Hexagonal Pt2MoS4Se2 from first principles

Pt2MoS4Se2 was built from W2MoS4Se2 (P-6m2) by replacing W by Pt.

Method
We optimised the atoms and lattice with plane-wave r2SCAN+rVV10 in VASP, keeping the symmetry. We then ran the hybrid HSE06 (VASP) on the result.

Computing times, on virtual CPUs of a shared Intel Xeon server
Method | k-points | One run
r2SCAN+rVV10 (VASP) | 11×11×2 | not given
r2SCAN (VASP) | 11×11×2 | not given
TASK (VASP) | 11×11×2 | not given
HSE06 (VASP) | 10×10×2 | not given
PBEsol+DMFT (w2dynamics) | 12×12×2 | 10 min on 8 CPUs
One run is the wall time to compute the 9-atom cell from scratch, at fixed geometry with those k-points, plus any analysis of its bands, orbitals and charges, which differs between methods. HSE06 (VASP) takes its exact exchange from every second k-point along each axis. DMFT's k-points and times are for primitive cells, which can have fewer atoms, and one run covers its bands and all the iterations of its loop.

The formation energy's elemental references include the S8 molecule. HSE06 tends to make a metal's bands too wide and its moments too large, so a GGA is often nearer to measurement. The density of states is a broadened average over interpolated bands, and can be 20% or more from the value at the Fermi level itself.

Structure
Hexagonal, P-6m2 (No. 187), with a = 3.385 Å, c = 18.346 Å
S 2g (0, 0, 0.2575), 2g (0, 0, 0.4144)
Se 2i (2/3, 1/3, 0.0891)
Mo 1a (0, 0, 0)
Pt 2i (2/3, 1/3, 0.3384)

Properties
Property | Method and value
Formation energy (eV/atom) | r2SCAN+rVV10 gives −0.150
Volume per atom (Å³) | r2SCAN+rVV10 gives 20.23
Density of states at E_F (states/eV per atom) | r2SCAN+rVV10 gives 0.41, HSE06 gives 0.28

It has no band gap in r2SCAN+rVV10, and the states at the Fermi level are mainly S p and Pt d. It has none in HSE06 either. The tight-binding model GFN1-xTB disagrees on the density of states at E_F, giving 1.12 states/eV per atom. Dynamical mean-field theory (PBEsol+DMFT in w2dynamics; U = 3.2 eV and J = 0.53 eV on Mo d; a static U of 3 eV on S p and 3 eV on Se p) describes the paramagnet at 600 K. Such results depend on U and J, and some true Mott insulators stay metals. The paramagnet is a Fermi liquid. It has a mass enhancement of 1.0 and no large unscreened d moment.